Monoclinic TiV from first principles

TiV was modelled from TiTa (P21/m) by replacing Ta by V.

How was it computed?
Structure relaxed by PBEsol in our DFT code. Relaxed separately: the machine-learned potential PET-OMat-S.

Computing times, on virtual CPUs of a shared Intel Xeon server
Method | k-points | One run
PBEsol (our DFT code) | 14×9×8 | 70 s on 1 CPU
r2SCAN (our DFT code) | 14×9×8 | 1.8 min on 1 CPU
MS1 (VASP) | 14×9×8 | not given
HSE06 (our DFT code) | 11×7×7 | 1.8 min on 2 CPUs
PET-OMat-S | n/a | under 1 s on 1 CPU
One run is the wall time to compute the 4-atom cell from scratch, at fixed geometry with those k-points, plus any analysis of its bands, orbitals and charges, which differs between methods.

PBEsol: This metal's shear constants change too much with the k-mesh or smearing to give. The plasma energy is the unscreened one, from the bands' slopes on the Fermi surface, which was sampled on a fine grid of its own, and not on the k-mesh. It is not the plasmon's energy, which is shifted by transitions between bands. Among metals that have been measured, Drude fits to optical data mostly come within 10% of such values for simple and noble metals. They are up to about 40% lower for transition metals and their compounds, and lower still for strongly correlated ones. The mean over directions is a root mean square. The product ρλ of resistivity and mean free path follows from the Fermi surface alone, which was sampled on a fine grid of its own, and not on the k-mesh. It assumes one mean free path λ for all electrons, and gives neither ρ nor λ by itself. The smaller it is, the less resistivity a thin film's or wire's surfaces add. As a guide to real films it is rough: among metals that have been measured, fits to resistivity against thickness match it for some, and are larger for most, at times tenfold. The mean over directions is a harmonic one.

Where are the atoms?
The crystal is monoclinic, P21/m (No. 11), with a = 2.744 Å, b = 4.193 Å, c = 5.221 Å, β = 101.9°. Its sites are Ti 2e (0.156, 1/4, 0.360); V 2e (0.411, 3/4, 0.108).

What does the calculation predict?
Formation energy (eV/atom): PBEsol gives 0.070, PET-OMat-S gives 0.065
Volume per atom (Å³): PBEsol gives 14.69, PET-OMat-S gives 15.30
Drude plasma energy (mean over directions), in eV: PBEsol gives 4.63
Resistivity times mean free path, ρλ (mean over directions), in 10⁻¹⁶ Ω m²: PBEsol gives 6.68

It has no band gap in PBEsol, and the states at the Fermi level are mainly V d and Ti d. It has none in HSE06 either.

What has been measured?
A sample of this composition has been made, with a cell that fits Im-3m (Stern et al., 1981).

What is known of its stability?
At 0 K, PBEsol in the program VASP finds no imaginary vibration at the zone centre. In PBEsol it is unstable against its elements.